Monoclinic BiVAs2Cl2 from first principles

BiVAs2Cl2 was derived from LuVAs2Cl2 (Pm; itself made from HfS2 by substitution) by replacing Lu by Bi.

GPAW relaxed the cell in PBE+D3(BJ), with GPAW's PBE PAW data sets, plane waves to 550 eV, Gaussian smearing of 0.1 eV, D3(BJ) dispersion. That geometry also served for optB88-vdW+U (VASP; U = 4 eV on V d) and r2SCAN+rVV10 (VASP).

Computing times, on virtual CPUs of a shared server
Method | k-points | One run
PBE+D3(BJ) (GPAW) | 6×11×6 | 2.7 min on 8 CPUs
optB88-vdW+U (VASP) | 6×11×6 | not given
r2SCAN+rVV10 (VASP) | 6×11×6 | not given
HSEsol (VASP) | 4×6×4 | not given
One run is the wall time to compute the 6-atom cell from scratch, at fixed geometry with those k-points, plus any analysis of its bands, orbitals and charges, which differs between methods.

An atom moved by 0.8 Å as the cell relaxed, so its bonds may not be those that it was built with. The density of states is a broadened average over interpolated bands, and can be 20% or more from the value at the Fermi level itself. The spins were started parallel, and another order may lie lower.

Property | Method and value
Formation energy (eV/atom) | PBE+D3(BJ) gives −0.380
Spin moment per atom (μB) | PBE+D3(BJ) gives 0.30, optB88-vdW+U gives 0.44, r2SCAN+rVV10 gives 0.33
Volume per atom (Å³) | PBE+D3(BJ) gives 23.70
Density of states at E_F (states/eV per atom) | PBE+D3(BJ) gives 0.52, optB88-vdW+U gives 0.27, r2SCAN+rVV10 gives 0.22

It has no band gap in PBE+D3(BJ), and the states at the Fermi level are mainly V d.

The crystal is monoclinic (Pm). Its primitive cell in POSCAR format:
BiVAs2Cl2
1.0
6.6666 0 -0.0523
0 3.4954 0
-0.0488 0 6.1018
Cl V As Bi
2 1 2 1
Direct
0.7808 0 0.6435
0.6557 0.5 0.1915
0.9453 0.5 0.4474
0.2531 0.5 0.7017
0.3212 0 0.4295
0.0439 0 0.0865